Relaxed structures: YPd3Ge

Biaxial strain was applied to YPd3Ge in the (001) plane. Positive strain is tensile. Indices refer to the conventional cell of the ordered crystal (P4mm). The atoms and the rest of the lattice relaxed, so that the only stress is the imposed one.

YPd3Ge (P4mm), +1% biaxial strain in the (001) plane, relaxed in PBEsol (VASP):
{"group": "P4mm", "cell": {"a": 4.035, "c": 5.514}, "sites": [["Ge", "1a", 0, 0, 0.9628], ["Pd", "1a", 0, 0, 0.5377], ["Pd", "2c", 0, 0.5, 0.2123], ["Y", "1b", 0.5, 0.5, 0.683]]}

YPd3Ge (P4mm), +2% biaxial strain in the (001) plane, relaxed in PBEsol (VASP):
{"group": "P4mm", "cell": {"a": 4.075, "c": 5.453}, "sites": [["Ge", "1a", 0, 0, 0.9658], ["Pd", "1a", 0, 0, 0.5371], ["Pd", "2c", 0, 0.5, 0.2126], ["Y", "1b", 0.5, 0.5, 0.6802]]}

YPd3Ge (P4mm), +3% biaxial strain in the (001) plane, relaxed in PBEsol (VASP):
{"group": "P4mm", "cell": {"a": 4.115, "c": 5.394}, "sites": [["Ge", "1a", 0, 0, 0.969], ["Pd", "1a", 0, 0, 0.5367], ["Pd", "2c", 0, 0.5, 0.2129], ["Y", "1b", 0.5, 0.5, 0.6768]]}

YPd3Ge (P4mm), +3% biaxial strain in the (001) plane, other dimensions held, relaxed in PBEsol (VASP):
{"group": "P4mm", "cell": {"a": 4.115, "c": 5.574}, "sites": [["Ge", "1a", 0, 0, 0.9716], ["Pd", "1a", 0, 0, 0.5447], ["Pd", "2c", 0, 0.5, 0.2176], ["Y", "1b", 0.5, 0.5, 0.6567]]}
